Relaxed structures: Mg2CdZnO4

In Mg2CdZnO4, one Cd atom in 4 was replaced by Cu, In or Bi. All runs used one cell of 32 atoms, in which the atoms and the lattice relaxed.

Cu substituting for Cd in Mg2CdZnO4 (R3m), 1 in 4, spin-polarized, relaxed in PBE (VASP):
32
Lattice="6.1781 -0.0003 -0.0752 -3.0888 -5.3506 0.0752 -2.9648 1.8556 -10.217" pbc="T T T"
O 1.91 1.103 -9.31
O -2.929 -1.691 -9.18
O 0.194 -1.448 -8.993
O -1.157 0.891 -8.993
Cd 1.622 -2.631 -7.684
Cd -1.454 -2.618 -7.638
Cd -2.994 0.05 -7.638
Cu 0.104 0.06 -7.617
O 1.445 -0.824 -6.254
O -3.08 -3.688 -6.178
O 0.015 -3.559 -6.103
O -1.624 -0.938 -6.074
Mg 1.55 0.895 -5.05
Mg 4.641 0.869 -5.094
Mg -0.016 -1.766 -5.019
Mg 3.082 -1.788 -5.025
O 1.577 -2.657 -3.832
O 0.007 0.004 -3.791
O 3.077 0.006 -3.813
O -1.545 -2.689 -3.738
Mg 0.024 -3.553 -2.556
Mg 3.105 -3.549 -2.604
Mg -1.524 -0.88 -2.562
Mg 1.568 -0.888 -2.604
O 1.578 -4.411 -1.416
O 0.058 -1.779 -1.416
O 3.133 -1.758 -1.418
O -1.558 -4.467 -1.291
Zn 0.055 0.031 -0.234
Zn -1.514 -2.614 -0.062
Zn 1.593 -2.648 -0.106
Zn 3.158 -0.005 -0.137

In substituting for Cd in Mg2CdZnO4 (R3m), 1 in 4, relaxed in PBE (VASP):
{"group": "R3m", "cell": {"a": 6.228, "c": 30.954}, "sites": [["Cd", "9b", 0.1667, 0.3334, 0.5829], ["In", "3a", 0, 0, 0.2494], ["Mg", "3a", 0, 0, 0.4955], ["Mg", "3a", 0, 0, 0.7501], ["Mg", "9b", 0.0019, 0.501, 0.4953], ["Mg", "9b", 0.1667, 0.3334, 0.0836], ["O", "3a", 0, 0, 0.1228], ["O", "3a", 0, 0, 0.3789], ["O", "3a", 0, 0, 0.6334], ["O", "3a", 0, 0, 0.8655], ["O", "9b", 0.0012, 0.5006, 0.1231], ["O", "9b", 0.009, 0.5045, 0.8671], ["O", "9b", 0.1675, 0.335, 0.7122], ["O", "9b", 0.1717, 0.3433, 0.9641], ["Zn", "3a", 0, 0, 0.0049], ["Zn", "9b", 0.1675, 0.335, 0.3382]]}

Bi substituting for Cd in Mg2CdZnO4 (R3m), 1 in 4, relaxed in PBE (VASP):
{"group": "R3m", "cell": {"a": 6.246, "c": 31.371}, "sites": [["Bi", "3a", 0, 0, 0.7496], ["Cd", "9b", 0.0002, 0.5001, 0.7507], ["Mg", "3a", 0, 0, 0.2497], ["Mg", "3a", 0, 0, 0.5054], ["Mg", "9b", 0.0003, 0.5001, 0.2498], ["Mg", "9b", 0.168, 0.3361, 0.8393], ["O", "3a", 0, 0, 0.1346], ["O", "3a", 0, 0, 0.3675], ["O", "3a", 0, 0, 0.6206], ["O", "3a", 0, 0, 0.8779], ["O", "9b", 0.0004, 0.5002, 0.8776], ["O", "9b", 0.1669, 0.3337, 0.954], ["O", "9b", 0.1673, 0.3347, 0.699], ["O", "9b", 0.1674, 0.3349, 0.4692], ["Zn", "3a", 0, 0, 0.9944], ["Zn", "9b", 0.0049, 0.5025, 0.9938]]}
